Relaxed structures: BaAlGe

In BaAlGe, every Ge atom was replaced by Si, Ga, Sn or Pb. Each began in the structure of BaAlGe, and the atoms and the lattice relaxed within its symmetry.

BaAlGe (P-6m2), relaxed in PBEsol+D3(BJ) (GPAW):
{"group": "P-6m2", "cell": {"a": 4.303, "c": 4.981}, "sites": [["Al", "1f", "2/3", "1/3", 0.5], ["Ba", "1a", 0, 0, 0], ["Ge", "1d", "1/3", "2/3", 0.5]]}

BaAlGe (P-6m2), relaxed in vdW-DF2 (SIESTA):
{"group": "P-6m2", "cell": {"a": 4.515, "c": 5.284}, "sites": [["Al", "1f", "2/3", "1/3", 0.5], ["Ba", "1a", 0, 0, 0], ["Ge", "1d", "1/3", "2/3", 0.5]]}

BaAlSi (P-6m2), relaxed in vdW-DF2 (SIESTA):
{"group": "P-6m2", "cell": {"a": 4.403, "c": 5.306}, "sites": [["Al", "1f", "2/3", "1/3", 0.5], ["Ba", "1a", 0, 0, 0], ["Si", "1d", "1/3", "2/3", 0.5]]}

BaAlGa (P-6m2), relaxed in PBEsol+D3(BJ) (GPAW):
{"group": "P-6m2", "cell": {"a": 4.406, "c": 4.994}, "sites": [["Al", "1f", "2/3", "1/3", 0.5], ["Ba", "1a", 0, 0, 0], ["Ga", "1d", "1/3", "2/3", 0.5]]}

BaAlGa (P-6m2), relaxed in vdW-DF2 (SIESTA):
{"group": "P-6m2", "cell": {"a": 4.625, "c": 5.26}, "sites": [["Al", "1f", "2/3", "1/3", 0.5], ["Ba", "1a", 0, 0, 0], ["Ga", "1d", "1/3", "2/3", 0.5]]}

BaAlSn (P-6m2), relaxed in r2SCAN (VASP):
{"group": "P-6m2", "cell": {"a": 4.641, "c": 5.228}, "sites": [["Al", "1f", "2/3", "1/3", 0.5], ["Ba", "1a", 0, 0, 0], ["Sn", "1d", "1/3", "2/3", 0.5]]}

BaAlSn (P-6m2), relaxed in PBEsol (VASP):
{"group": "P-6m2", "cell": {"a": 4.619, "c": 5.067}, "sites": [["Al", "1f", "2/3", "1/3", 0.5], ["Ba", "1a", 0, 0, 0], ["Sn", "1d", "1/3", "2/3", 0.5]]}

BaAlSn (P-6m2), relaxed in vdW-DF2 (SIESTA):
{"group": "P-6m2", "cell": {"a": 4.822, "c": 5.304}, "sites": [["Al", "1f", "2/3", "1/3", 0.5], ["Ba", "1a", 0, 0, 0], ["Sn", "1d", "1/3", "2/3", 0.5]]}

BaAlPb (P-6m2), unstable to distortion according to a learned potential, relaxed in r2SCAN (VASP):
{"group": "P-6m2", "cell": {"a": 4.736, "c": 5.219}, "sites": [["Al", "1f", "2/3", "1/3", 0.5], ["Ba", "1a", 0, 0, 0], ["Pb", "1d", "1/3", "2/3", 0.5]]}

BaAlPb (P-6m2), unstable to distortion according to a learned potential, relaxed in PBEsol (VASP):
{"group": "P-6m2", "cell": {"a": 4.719, "c": 5.054}, "sites": [["Al", "1f", "2/3", "1/3", 0.5], ["Ba", "1a", 0, 0, 0], ["Pb", "1d", "1/3", "2/3", 0.5]]}

BaAlPb (P-6m2), unstable to distortion according to a learned potential, relaxed in vdW-DF2 (SIESTA):
{"group": "P-6m2", "cell": {"a": 5.003, "c": 5.23}, "sites": [["Al", "1f", "2/3", "1/3", 0.5], ["Ba", "1a", 0, 0, 0], ["Pb", "1d", "1/3", "2/3", 0.5]]}

BaAlSn (P-6m2), held on the lattice of BaAlGe, relaxed in r2SCAN (VASP):
{"group": "P-6m2", "cell": {"a": 4.348, "c": 5.209}, "sites": [["Al", "1f", "2/3", "1/3", 0.5], ["Ba", "1a", 0, 0, 0], ["Sn", "1d", "1/3", "2/3", 0.5]]}

BaAlSn (P-6m2), held on the lattice of BaAlGe, relaxed in PBEsol (VASP):
{"group": "P-6m2", "cell": {"a": 4.333, "c": 5.072}, "sites": [["Al", "1f", "2/3", "1/3", 0.5], ["Ba", "1a", 0, 0, 0], ["Sn", "1d", "1/3", "2/3", 0.5]]}

BaAlSn (P-6m2), held on the lattice of BaAlGe, relaxed in vdW-DF2 (SIESTA):
{"group": "P-6m2", "cell": {"a": 4.515, "c": 5.284}, "sites": [["Al", "1f", "2/3", "1/3", 0.5], ["Ba", "1a", 0, 0, 0], ["Sn", "1d", "1/3", "2/3", 0.5]]}
